Monoclinic Ti8Al3Ga3 from first principles

Ti8Al3Ga3 was built from Ti4Al3 (P6/mmm) by replacing 50% of the Al by Ga in an ordered pattern.

r2SCAN: meta-GGA DFT (our DFT code), gave the structure
HSE06: hybrid DFT (our DFT code), relaxed for itself
PBEsol: plane-wave DFT (our DFT code), relaxed for itself

Computing times, on virtual CPUs of a shared AMD EPYC server
Method | k-points | One run
r2SCAN (our DFT code) | 6×6×6 | 2.1 min on 1 CPU
r2SCAN (VASP) | 6×6×6 | not given
PBEsol (our DFT code) | 6×6×6 | 86 s on 1 CPU
r2SCAN (our DFT code, second run) | 6×6×6 | 84 s on 1 CPU
HSE06 (our DFT code) | 6×6×6 | 90 s on 8 CPUs
One run is the wall time to compute the 14-atom cell from scratch, at fixed geometry with those k-points, plus any analysis of its bands, orbitals and charges, which differs between methods.

HSE06 tends to make a metal's bands too wide and its moments too large, so a GGA is often nearer to measurement. The density of states is a broadened average over interpolated bands, and can be 20% or more from the value at the Fermi level itself.

The crystal is monoclinic (C2/m). Its primitive cell in fractional coordinates:
a, b, c = 5.102, 7.082, 7.081 Å; α, β, γ = 77.33°, 111.11°, 111.12°
Al 0.75 0.25 0.25
Al 0.4988 0.5007 0.9993
Al 0.0012 0.9993 0.5007
Ga 0.25 0.75 0.75
Ga 0.9986 0.4992 0.0008
Ga 0.5014 0.0008 0.4992
Ti 0.0016 0.3335 0.6672
Ti 0.5009 0.8328 0.1665
Ti 0.4984 0.1665 0.8328
Ti 0.9991 0.6672 0.3335
Ti 0.115 0.115 0.115
Ti 0.6161 0.6161 0.6161
Ti 0.385 0.385 0.385
Ti 0.8839 0.8839 0.8839

Method | Formation energy (eV/atom) | Volume per atom (Å³) | Bulk modulus (GPa) | Density of states within 0.4 eV of E_F (states/eV per atom)
r2SCAN | −0.462 | 15.82 | n/a | 0.55
HSE06 | −0.440 | 15.77 | n/a | 0.40
PBEsol | −0.436 | 15.52 | 127 | 0.61

It has no band gap in r2SCAN, and the states at the Fermi level are mainly Ti d. It has none in HSE06 either.

At 0 K, PBEsol finds no imaginary vibration at the zone centre. Its r2SCAN energy of mixing from Ti4Al3 and Ti4Ga3 in the P6/mmm structure is −11 meV/atom.